Orthorhombic YNiAg from first principles

This crystal was derived from YNiCu (P2/m) by replacing Cu by Ag.

The geometry is from r2SCAN (our DFT code, 500 eV cutoff) under symmetry constraints. Single-point runs followed with the hybrid HSE06 (our DFT code). Values from PBEsol (our DFT code) and the machine-learned potential MACE-MPA-0 follow a separate relaxation.

Computing times, on virtual CPUs of a shared AMD EPYC server
Method | k-points | One run
r2SCAN (our DFT code) | 9×10×5 | 60 s on 1 CPU
r2SCAN (VASP) | 9×10×5 | not given
PBEsol (our DFT code) | 9×10×5 | 41 s on 1 CPU
rSCAN (VASP) | 9×10×5 | not given
TM (VASP) | 9×10×5 | not given
HISS (our DFT code) | 7×8×4 | 79 s on 4 CPUs
HSE06 (our DFT code) | 7×8×4 | 2.4 min on 4 CPUs
MACE-MPA-0 | n/a | under 1 s on 1 CPU
One run is the wall time to compute the 6-atom cell from scratch, at fixed geometry with those k-points, plus any analysis of its bands, orbitals and charges, which differs between methods.

A machine-learned potential finds that this structure, once disturbed, distorts and gains at least 64 meV per atom. The properties listed below are for a state with no moment on Ni. HSE06 tends to make a metal's bands too wide and its moments too large, so a GGA is often nearer to measurement. The density of states is a broadened average over interpolated bands, and can be 20% or more from the value at the Fermi level itself.

The crystal is orthorhombic, Pmma (No. 51), with a = 4.041 Å, b = 3.605 Å, c = 8.196 Å. Its sites are Ni 2f (3/4, 1/2, 0.075); Ag 2f (1/4, 1/2, 0.609); Y 2e (1/4, 0, 0.200).

At 0 K, PBEsol finds it unstable against strain.

Property | r2SCAN | HSE06 | PBEsol | MACE-MPA-0
Formation energy (eV/atom) | −0.294 | n/a | −0.304 | −0.323
Volume per atom (Å³) | 19.90 | n/a | 19.23 | 20.68
Density of states at E_F (states/eV per atom) | 0.72 | 0.56 | 0.73 | n/a
Highest phonon at Γ (cm⁻¹) | n/a | n/a | 237 | 193

It has no band gap in r2SCAN, and the states at the Fermi level are mainly Y d and Ni d. It has none in HISS or HSE06 either.